Relaxed structures: Ti5Si3C

Biaxial strain was applied to Ti5Si3C in the (0001) plane. Positive strain is tensile. Indices refer to the conventional cell of the ordered crystal (P63/mcm). The atoms and the rest of the lattice relaxed, so that the only stress is the imposed one.

Ti5Si3C (P63/mcm), relaxed in PBEsol (VASP):
{"group": "P6_3/mcm", "cell": {"a": 7.41, "c": 5.105}, "sites": [["C", "2b", 0, 0, 0], ["Si", "6g", 0, 0.4061, 0.75], ["Ti", "4d", "1/3", "2/3", 0], ["Ti", "6g", 0, 0.2323, 0.25]]}

Ti5Si3C (P63/mcm), +0.5% biaxial strain in the (0001) plane, relaxed in PBEsol (VASP):
{"group": "P6_3/mcm", "cell": {"a": 7.447, "c": 5.091}, "sites": [["C", "2b", 0, 0, 0], ["Si", "6g", 0, 0.4062, 0.75], ["Ti", "4d", "1/3", "2/3", 0], ["Ti", "6g", 0, 0.232, 0.25]]}

Ti5Si3C (P63/mcm), +1% biaxial strain in the (0001) plane, relaxed in PBEsol (VASP):
{"group": "P6_3/mcm", "cell": {"a": 7.485, "c": 5.078}, "sites": [["C", "2b", 0, 0, 0], ["Si", "6g", 0, 0.4064, 0.75], ["Ti", "4d", "1/3", "2/3", 0], ["Ti", "6g", 0, 0.2316, 0.25]]}

Ti5Si3C (P63/mcm), +1.5% biaxial strain in the (0001) plane, relaxed in PBEsol (VASP):
{"group": "P6_3/mcm", "cell": {"a": 7.522, "c": 5.066}, "sites": [["C", "2b", 0, 0, 0], ["Si", "6g", 0, 0.4066, 0.75], ["Ti", "4d", "1/3", "2/3", 0], ["Ti", "6g", 0, 0.2313, 0.25]]}

Ti5Si3C (P63/mcm), +1.5% biaxial strain in the (0001) plane, other dimensions held, relaxed in PBEsol (VASP):
{"group": "P6_3/mcm", "cell": {"a": 7.522, "c": 5.105}, "sites": [["C", "2b", 0, 0, 0], ["Si", "6g", 0, 0.4065, 0.75], ["Ti", "4d", "1/3", "2/3", 0], ["Ti", "6g", 0, 0.2309, 0.25]]}
